Monoclinic Ta3NbC2 from first principles

The starting structure is that of Ta2C (P-3m1), with 1/4 of the Ta replaced by Nb in one ordered arrangement.

We optimised the atoms and lattice with plane-wave r2SCAN in VASP, keeping the symmetry. For comparison we relaxed it with PBEsol (VASP) and the machine-learned potential PET-OMat-S.

Computing times, on virtual CPUs of a shared Intel Xeon server
Method | k-points | One run
r2SCAN (VASP) | 6×10×3 | 2.8 min on 4 CPUs
PBEsol (VASP) | 6×10×3 | 3.3 min on 2 CPUs
PET-OMat-S | n/a | under 1 s on 1 CPU
One run is the wall time to compute the 12-atom cell from scratch, at fixed geometry with those k-points, plus any analysis of its bands, orbitals and charges, which differs between methods.

The formation energy's elemental references include diamond-cubic C. The density of states is a broadened average over interpolated bands, and can be 20% or more from the value at the Fermi level itself.

Property | r2SCAN | PBEsol | PET-OMat-S
Formation energy (eV/atom) | −0.699 | −0.631 | −0.602
Bulk modulus (GPa) | n/a | n/a | 226
Density of states within 0.4 eV of E_F (states/eV per atom) | 0.27 | 0.33 | n/a

At 0 K, PBEsol finds no imaginary vibration at the zone centre.

The crystal is monoclinic (P2/m). Its primitive cell in POSCAR format:
Ta3NbC2
1.0
5.3994 0 -0.0042
0 3.1205 0
-0.0078 0 9.9011
C Nb Ta
4 2 6
Direct
0 0 0
0 0 0.5
0.5 0.5 0
0.5 0.5 0.5
0.3331 0 0.3731
0.6669 0 0.6269
0.1673 0.5 0.1264
0.1678 0.5 0.6261
0.3326 0 0.8731
0.6674 0 0.1269
0.8322 0.5 0.3739
0.8327 0.5 0.8736